Crystal record: Cs3RbCa2H8 (Amm2)

This crystal was modelled from Cs2CaH4 (I4/mmm) by replacing 25% of the Cs by Rb in an ordered pattern.

Structure relaxed by HSE06 in the program VASP. Also run on that structure: G0W0@HSE06 (VASP). Relaxed separately: r2SCAN (VASP).

Computing times, on virtual CPUs of a shared Intel Xeon server
Method | k-points | One run
HSE06 (VASP) | 3×3×3 | 7.1 min on 8 CPUs
r2SCAN (VASP) | 4×4×4 | 4.7 min on 2 CPUs
revM06 (VASP) | 2×2×2 | 2.6 min on 4 CPUs
G0W0@HSE06 (VASP) | 2×2×2 | 20 min on 16 CPUs
evGW0@r2SCAN (VASP) | 2×2×2 | 22 min on 16 CPUs
One run is the wall time to compute the 14-atom cell from scratch, at fixed geometry with those k-points, plus any analysis of its bands, orbitals and charges, which differs between methods. Semilocal runs correct the energies, forces and stresses of HSE06 (VASP) for a coarse k-mesh, and a single run's time leaves them out.

The G0W0@HSE06 gap is rough, as its basis and k-mesh aren't fully converged. The HSE06 k-mesh is coarse, which can put its gap about 0.05 eV off.

The crystal is orthorhombic (Amm2). Its primitive cell in POSCAR format:
Cs3RbCa2H8
1.0
4.5806 4.5806 0
4.5824 -4.5824 0
-2.2903 -2.2903 -7.6913
H Ca Rb Cs
8 2 1 3
Direct
0.7498 0.2478 0.0032
0.2534 0.7522 0.0032
0.7498 0.7522 0.0032
0.2534 0.2478 0.0032
0.8474 0 0.6949
0.352 0.5 0.704
0.6504 0.5 0.3007
0.1492 0 0.2984
0.9997 0 0.9994
0.501 0.5 0.002
0.6424 0 0.2847
0.1491 0.5 0.2981
0.8512 0.5 0.7024
0.3513 0 0.7026

Band gap (eV): HSE06 gives 4.01, G0W0@HSE06 gives 5.67, r2SCAN gives 3.35
Formation energy (eV/atom): HSE06 gives −0.369, r2SCAN gives −0.442
Volume per atom (Å³): HSE06 gives 23.06, r2SCAN gives 22.92
Harmonic-mean electron mass (m_e): HSE06 gives 0.700, r2SCAN gives 0.737

In HSE06 the gap is nearly direct in this ordered cell. The self-consistent evGW0@r2SCAN in the program VASP gives a band gap of 5.82 eV. AK13 in the program VASP disagrees on the harmonic-mean electron mass, giving 1.362 m_e.

At 0 K, the machine-learned potential MACE-MPA-0+D3(BJ) finds no imaginary vibration in a supercell of 56 atoms.